Relaxed structures: Ti3Co2Cu3

Films of Ti3Co2Cu3 with (10-10) faces were cut to different thicknesses. Each has the bulk's composition, and bare surfaces. Indices refer to the conventional cell of the ordered crystal (P-62m). The in-plane lattice was held at the bulk's, and all atoms relaxed.

Ti3Co2Cu3 (P-62m), relaxed in r2SCAN+rVV10:
{"group": "P-62m", "cell": {"a": 6.518, "c": 2.843}, "sites": [["Co", "2d", "1/3", "2/3", 0.5], ["Cu", "3g", 0, 0.2229, 0.5], ["Ti", "3f", 0, 0.5812, 0]]}

The (10-10) surface of Ti3Co2Cu3 (P-62m), 5.6 Å film, relaxed in r2SCAN:
8
Lattice="6.5395 0 0 0 2.853 0 0 0 17.6987" pbc="T T F"
Ti 4.724 0 6.72
Co 0.003 1.426 6.943
Cu 2.484 1.426 7.583
Ti 0.464 0 8.849
Cu 4.731 1.426 8.849
Cu 2.484 1.426 10.116
Co 0.003 1.426 10.756
Ti 4.724 0 10.979

The (10-10) surface of Ti3Co2Cu3 (P-62m), 5.6 Å film, relaxed in PBEsol:
8
Lattice="6.4832 0 0 0 2.8541 0 0 0 17.6987" pbc="T T F"
Ti 4.684 0 6.734
Co 6.481 1.427 6.953
Cu 2.462 1.427 7.59
Ti 0.468 0 8.849
Cu 4.694 1.427 8.849
Cu 2.462 1.427 10.109
Co 6.481 1.427 10.745
Ti 4.684 0 10.964

The (10-10) surface of Ti3Co2Cu3 (P-62m), 5.6 Å film, relaxed in r2SCAN+rVV10:
8
Lattice="6.5187 0 0 0 2.8431 0 0 0 17.6987" pbc="T T F"
Ti 4.704 0 6.722
Co 0.008 1.422 6.944
Cu 2.477 1.422 7.588
Ti 0.462 0 8.849
Cu 4.717 1.422 8.849
Cu 2.477 1.422 10.111
Co 0.008 1.422 10.755
Ti 4.704 0 10.977

The (10-10) surface of Ti3Co2Cu3 (P-62m), 11.2 Å film, relaxed in r2SCAN:
16
Lattice="6.5395 0 0 0 2.853 0 0 0 23.314" pbc="T T F"
Ti 4.677 0 6.79
Co 6.49 1.426 6.893
Cu 2.489 1.426 7.583
Ti 0.503 0 8.792
Cu 4.743 1.426 8.927
Cu 2.549 1.426 10.101
Co 0.034 1.426 10.684
Ti 4.671 0 11.235
Ti 1.402 0 12.079
Co 3.304 1.426 12.63
Cu 5.819 1.426 13.213
Cu 1.474 1.426 14.387
Ti 3.772 0 14.522
Cu 5.759 1.426 15.731
Co 3.221 1.426 16.421
Ti 1.408 0 16.524

The (10-10) surface of Ti3Co2Cu3 (P-62m), 11.2 Å film, relaxed in PBEsol:
16
Lattice="6.4832 0 0 0 2.8541 0 0 0 23.314" pbc="T T F"
Ti 4.648 0 6.821
Co 6.443 1.427 6.933
Cu 2.471 1.427 7.612
Ti 0.505 0 8.824
Cu 4.703 1.427 8.941
Cu 2.519 1.427 10.12
Co 0.025 1.427 10.694
Ti 4.618 0 11.231
Ti 1.377 0 12.083
Co 3.267 1.427 12.62
Cu 5.761 1.427 13.194
Cu 1.461 1.427 14.373
Ti 3.746 0 14.49
Cu 5.713 1.427 15.702
Co 3.202 1.427 16.381
Ti 1.406 0 16.493

The (10-10) surface of Ti3Co2Cu3 (P-62m), 11.2 Å film, relaxed in r2SCAN+rVV10:
16
Lattice="6.5187 0 0 0 2.8431 0 0 0 23.314" pbc="T T F"
Ti 4.663 0 6.793
Co 6.481 1.422 6.902
Cu 2.485 1.422 7.596
Ti 0.502 0 8.799
Cu 4.726 1.422 8.93
Cu 2.538 1.422 10.106
Co 0.03 1.422 10.687
Ti 4.649 0 11.231
Ti 1.39 0 12.083
Co 3.289 1.422 12.627
Cu 5.797 1.422 13.208
Cu 1.467 1.422 14.384
Ti 3.761 0 14.515
Cu 5.745 1.422 15.718
Co 3.222 1.422 16.412
Ti 1.403 0 16.521

The (10-10) surface of Ti3Co2Cu3 (P-62m), 16.8 Å film, relaxed in r2SCAN:
24
Lattice="6.5395 0 0 0 2.853 0 0 0 28.9294" pbc="T T F"
Ti 4.663 0 6.759
Co 6.477 1.426 6.86
Cu 2.479 1.426 7.554
Ti 0.493 0 8.758
Cu 4.732 1.426 8.896
Cu 2.537 1.426 10.07
Co 0.036 1.426 10.651
Ti 4.67 0 11.199
Ti 1.388 0 12.076
Co 3.277 1.426 12.575
Cu 5.834 1.426 13.194
Ti 3.822 0 14.465
Cu 1.484 1.426 14.465
Cu 5.834 1.426 15.735
Co 3.277 1.426 16.355
Ti 1.388 0 16.854
Ti 4.67 0 17.73
Co 0.036 1.426 18.278
Cu 2.537 1.426 18.86
Cu 4.732 1.426 20.034
Ti 0.493 0 20.172
Cu 2.479 1.426 21.376
Co 6.477 1.426 22.07
Ti 4.663 0 22.17

The (10-10) surface of Ti3Co2Cu3 (P-62m), 16.8 Å film, relaxed in PBEsol:
24
Lattice="6.4832 0 0 0 2.8541 0 0 0 28.9294" pbc="T T F"
Ti 4.636 0 6.817
Co 6.433 1.427 6.927
Cu 2.462 1.427 7.606
Ti 0.497 0 8.817
Cu 4.694 1.427 8.936
Cu 2.51 1.427 10.111
Co 0.028 1.427 10.688
Ti 4.618 0 11.22
Ti 1.368 0 12.101
Co 3.244 1.427 12.592
Cu 5.776 1.427 13.201
Ti 3.792 0 14.465
Cu 1.471 1.427 14.465
Cu 5.776 1.427 15.729
Co 3.244 1.427 16.338
Ti 1.368 0 16.828
Ti 4.618 0 17.709
Co 0.028 1.427 18.241
Cu 2.51 1.427 18.818
Cu 4.694 1.427 19.993
Ti 0.497 0 20.112
Cu 2.462 1.427 21.324
Co 6.433 1.427 22.002
Ti 4.636 0 22.113

The (10-10) surface of Ti3Co2Cu3 (P-62m), 16.8 Å film, relaxed in r2SCAN+rVV10:
24
Lattice="6.5187 0 0 0 2.8431 0 0 0 28.9294" pbc="T T F"
Ti 4.648 0 6.773
Co 6.467 1.422 6.879
Cu 2.475 1.422 7.577
Ti 0.493 0 8.775
Cu 4.717 1.422 8.909
Cu 2.528 1.422 10.083
Co 0.033 1.422 10.664
Ti 4.65 0 11.205
Ti 1.378 0 12.088
Co 3.265 1.422 12.581
Cu 5.813 1.422 13.199
Ti 3.813 0 14.465
Cu 1.476 1.422 14.465
Cu 5.813 1.422 15.73
Co 3.265 1.422 16.348
Ti 1.378 0 16.842
Ti 4.65 0 17.724
Co 0.033 1.422 18.265
Cu 2.528 1.422 18.846
Cu 4.717 1.422 20.021
Ti 0.493 0 20.154
Cu 2.475 1.422 21.353
Co 6.467 1.422 22.05
Ti 4.648 0 22.157
